Relaxed structures: Zn2TiO4

In Zn2TiO4, one Zn atom in 8 (6-fold site) was replaced by Si, Co or Sn. All runs used one cell of 28 atoms, in which the atoms and the lattice relaxed.

Zn2TiO4 (P4322), relaxed in r2SCAN+rVV10:
{"group": "P4_322", "cell": {"a": 5.985, "c": 8.352}, "sites": [["O", "8d", 0.0239, 0.2644, 0.2502], ["O", "8d", 0.265, 0.4843, 0.0164], ["Ti", "4b", 0.2376, 0.5, 0.25], ["Zn", "4a", 0, 0.243, 0], ["Zn", "4c", 0.2533, 0.2533, 0.625]]}

Si substituting for Zn (6-fold site) in Zn2TiO4 (P4322), 1 in 8, spin-polarized, relaxed in r2SCAN:
28
Lattice="5.983 0 -0.0071 0 5.9509 0 -0.0099 0 8.3063" pbc="T T T"
O 4.673 0.259 0.013
Si 0 1.493 0
Ti 2.991 1.467 -0.004
O 1.327 2.758 0.065
Zn 4.572 4.474 0.984
O 0.068 1.572 1.812
O 2.853 1.558 1.942
Zn 1.454 0.034 2.094
Ti 1.49 3.034 2.12
O 2.938 4.345 2.089
O 0.17 4.396 2.106
Zn 4.487 1.458 3.031
O 1.558 2.987 4.035
Ti 2.987 4.494 4.15
O 1.566 5.82 4.137
Zn -0.005 4.516 4.153
O 4.408 5.82 4.162
O 4.415 2.987 4.264
Zn 1.486 1.458 5.268
Zn 4.519 0.034 6.205
Ti 4.483 3.034 6.18
O 3.035 4.345 6.21
O 5.803 4.396 6.194
O 3.12 1.558 6.358
O 5.905 1.572 6.487
Zn 1.401 4.474 7.315
O 4.646 2.758 8.235
O 1.3 0.259 8.286

Si substituting for Zn (6-fold site) in Zn2TiO4 (P4322), 1 in 8, spin-polarized, relaxed in PBEsol:
28
Lattice="5.9635 0 -0.001 0 5.9373 0 -0.0014 0 8.3006" pbc="T T T"
O 4.637 0.265 0.022
Si 0 1.495 0
Ti 2.982 1.472 -0.001
O 1.343 2.755 0.058
Zn 4.56 4.47 0.998
O 0.076 1.571 1.81
O 2.862 1.554 1.933
Zn 1.461 0.032 2.104
Ti 1.503 3.028 2.12
O 2.948 4.349 2.11
O 0.178 4.39 2.096
Zn 4.486 1.446 3.035
O 1.567 2.975 4.044
Ti 2.981 4.468 4.15
O 1.565 5.797 4.14
Zn -0.001 4.482 4.15
O 4.397 5.797 4.16
O 4.395 2.975 4.256
Zn 1.476 1.446 5.264
Zn 4.501 0.032 6.196
Ti 4.459 3.028 6.18
O 3.014 4.349 6.19
O 5.784 4.39 6.203
O 3.1 1.554 6.367
O 5.886 1.571 6.489
Zn 1.402 4.47 7.302
O 4.619 2.755 8.241
O 1.325 0.265 8.278

Si substituting for Zn (6-fold site) in Zn2TiO4 (P4322), 1 in 8, spin-polarized, relaxed in r2SCAN+rVV10:
28
Lattice="5.9679 0 -0.007 0 5.9343 0 -0.0097 0 8.2839" pbc="T T T"
O 4.66 0.257 0.013
Si 0 1.487 0
Ti 2.984 1.463 -0.003
O 1.325 2.751 0.062
Zn 4.558 4.462 0.98
O 0.068 1.566 1.808
O 2.848 1.553 1.94
Zn 1.453 0.032 2.09
Ti 1.485 3.025 2.114
O 2.931 4.337 2.082
O 0.166 4.385 2.098
Zn 4.479 1.453 3.022
O 1.552 2.979 4.029
Zn -0.005 4.502 4.142
Ti 2.979 4.48 4.138
O 1.56 5.806 4.126
O 4.406 2.979 4.248
O 4.398 5.806 4.151
Zn 1.479 1.453 5.255
Zn 4.505 0.032 6.187
Ti 4.473 3.025 6.163
O 3.028 4.337 6.195
O 5.792 4.385 6.179
O 3.111 1.553 6.337
O 5.89 1.566 6.469
Zn 1.401 4.462 7.297
O 4.633 2.751 8.215
O 1.298 0.257 8.264

Co substituting for Zn (6-fold site) in Zn2TiO4 (P4322), 1 in 8, spin-polarized, relaxed in r2SCAN:
28
Lattice="5.9865 0 -0.0075 0 6.0053 0 -0.0105 0 8.371" pbc="T T T"
O 4.407 0.144 -0.004
Ti 2.993 1.417 -0.004
Co 0 1.499 0
O 1.588 2.909 0.131
Zn 4.468 4.489 1.041
O 2.888 1.585 1.951
O 0.123 1.598 2.07
Ti 1.422 3 2.081
O 0.144 4.416 2.09
Zn 1.441 6.005 2.085
O 2.897 4.409 2.229
Zn 4.461 1.52 3.137
O 1.58 3.093 4.04
Zn -0.005 4.536 4.185
Ti 2.988 4.576 4.182
O 1.576 5.859 4.18
O 4.4 5.859 4.183
O 4.396 3.093 4.324
Zn 1.515 1.52 5.226
O 3.079 4.409 6.134
O 5.853 1.598 6.294
Ti 4.554 3 6.283
O 5.832 4.416 6.273
Zn 4.535 6.005 6.278
O 3.088 1.585 6.413
Zn 1.508 4.489 7.323
O 4.388 2.909 8.232
O 1.569 0.144 8.368

Co substituting for Zn (6-fold site) in Zn2TiO4 (P4322), 1 in 8, spin-polarized, relaxed in PBEsol:
28
Lattice="5.9578 0 -0.0183 0 6.0003 0 -0.0256 0 8.3451" pbc="T T T"
O 4.398 0.149 -0.009
Ti 2.979 1.423 -0.009
Co 0 1.513 0
O 1.58 2.915 0.117
Zn 4.443 4.497 1.031
O 2.867 1.585 1.939
O 0.1 1.598 2.043
Ti 1.41 2.994 2.06
O 0.137 4.413 2.084
Zn 1.428 5.999 2.074
O 2.881 4.397 2.214
Zn 4.432 1.513 3.124
O 1.568 3.08 4.021
Zn -0.013 4.521 4.173
Ti 2.966 4.558 4.163
O 1.561 5.853 4.162
O 4.371 5.853 4.165
O 4.364 3.08 4.306
Zn 1.501 1.513 5.202
O 3.051 4.397 6.112
O 5.795 4.413 6.243
O 5.832 1.598 6.284
Ti 4.523 2.994 6.267
Zn 4.505 5.999 6.253
O 3.065 1.585 6.388
Zn 1.49 4.497 7.296
O 4.352 2.915 8.209
O 1.535 0.149 8.336

Co substituting for Zn (6-fold site) in Zn2TiO4 (P4322), 1 in 8, spin-polarized, relaxed in r2SCAN+rVV10:
28
Lattice="5.97 0 -0.008 0 5.9903 0 -0.0112 0 8.3439" pbc="T T T"
O 4.397 0.14 -0.005
Ti 2.985 1.413 -0.004
Co 0 1.494 0
O 1.584 2.901 0.127
Zn 4.455 4.479 1.037
O 2.879 1.58 1.947
Zn 1.435 0 2.079
O 0.119 1.592 2.062
Ti 1.418 2.993 2.073
O 0.14 4.406 2.084
O 2.888 4.399 2.218
Zn 4.448 1.516 3.127
O 1.575 3.086 4.03
Zn -0.006 4.525 4.172
Ti 2.979 4.564 4.168
O 1.57 5.847 4.166
O 4.389 5.847 4.17
O 4.384 3.086 4.306
Zn 1.511 1.516 5.209
O 3.071 4.399 6.118
Zn 4.523 0 6.257
O 5.84 1.592 6.273
Ti 4.541 2.993 6.263
O 5.819 4.406 6.252
O 3.08 1.58 6.388
Zn 1.503 4.479 7.299
O 4.375 2.901 8.209
O 1.561 0.14 8.341

Sn substituting for Zn (6-fold site) in Zn2TiO4 (P4322), 1 in 8, spin-polarized, relaxed in r2SCAN:
28
Lattice="6.0971 0 0.0215 0 6.0184 0 0.0303 0 8.435" pbc="T T T"
O 1.528 0.117 0.011
Sn 0 1.483 0
Ti 3.049 1.493 0.011
O 1.516 2.902 0.118
Zn 4.64 4.492 1.103
O 2.943 1.593 1.985
O 0.144 1.582 2.067
Zn 1.562 0.022 2.17
Ti 1.56 3.093 2.215
O 0.2 4.436 2.152
O 3.015 4.405 2.212
Zn 4.558 1.483 3.157
O 1.642 3.058 4.128
Ti 3.064 4.55 4.228
Zn 0.015 4.605 4.218
O 1.632 5.87 4.214
O 4.496 5.87 4.243
O 4.486 3.058 4.328
Zn 1.57 1.483 5.3
Ti 4.568 3.093 6.241
O 3.113 4.405 6.244
Zn 4.565 0.022 6.287
O 5.928 4.436 6.304
O 5.983 1.582 6.39
O 3.184 1.593 6.471
Zn 1.487 4.492 7.354
O 4.611 2.902 8.339
O 4.599 0.117 8.445

Sn substituting for Zn (6-fold site) in Zn2TiO4 (P4322), 1 in 8, spin-polarized, relaxed in PBEsol (doubtful):
28
Lattice="6.1032 0 0.0307 0 5.987 0 0.043 0 8.4391" pbc="T T T"
O 4.493 0.129 0.029
Sn 0 1.468 0
Ti 3.052 1.493 0.015
O 1.58 2.881 0.114
Zn 4.642 4.467 1.131
O 2.973 1.593 1.98
O 0.181 1.583 2.102
O 0.213 4.413 2.129
Zn 1.58 0.017 2.187
Ti 1.578 3.064 2.226
O 3.032 4.395 2.237
Zn 4.583 1.473 3.163
O 1.664 3.046 4.144
Ti 3.073 4.523 4.235
Zn 0.022 4.561 4.22
O 1.635 5.832 4.228
O 4.511 5.832 4.242
O 4.482 3.046 4.326
Zn 1.563 1.473 5.307
Ti 4.568 3.064 6.244
O 3.114 4.395 6.233
Zn 4.566 0.017 6.283
O 5.933 4.413 6.341
O 5.965 1.583 6.368
O 3.174 1.593 6.49
Zn 1.505 4.467 7.339
O 1.653 0.129 8.441
O 4.566 2.881 8.356

Sn substituting for Zn (6-fold site) in Zn2TiO4 (P4322), 1 in 8, spin-polarized, relaxed in r2SCAN+rVV10:
28
Lattice="6.0811 0 0.0214 0 5.9989 0 0.0301 0 8.4137" pbc="T T T"
O 1.533 0.117 0.012
Sn 0 1.476 0
Ti 3.041 1.49 0.011
O 1.518 2.893 0.114
Zn 4.626 4.479 1.105
O 2.939 1.587 1.979
O 0.145 1.574 2.063
O 0.196 4.424 2.142
Zn 1.56 0.018 2.166
Ti 1.555 3.08 2.209
O 3.007 4.401 2.205
Zn 4.549 1.476 3.149
O 1.637 3.052 4.127
Ti 3.056 4.534 4.218
Zn 0.015 4.582 4.207
O 1.624 5.852 4.204
O 4.487 5.852 4.231
O 4.474 3.052 4.308
Zn 1.563 1.476 5.286
Ti 4.556 3.08 6.226
O 3.105 4.401 6.23
Zn 4.551 0.018 6.269
O 5.915 4.424 6.293
O 5.966 1.574 6.372
O 3.172 1.587 6.456
Zn 1.485 4.479 7.33
O 4.593 2.893 8.321
O 4.579 0.117 8.424
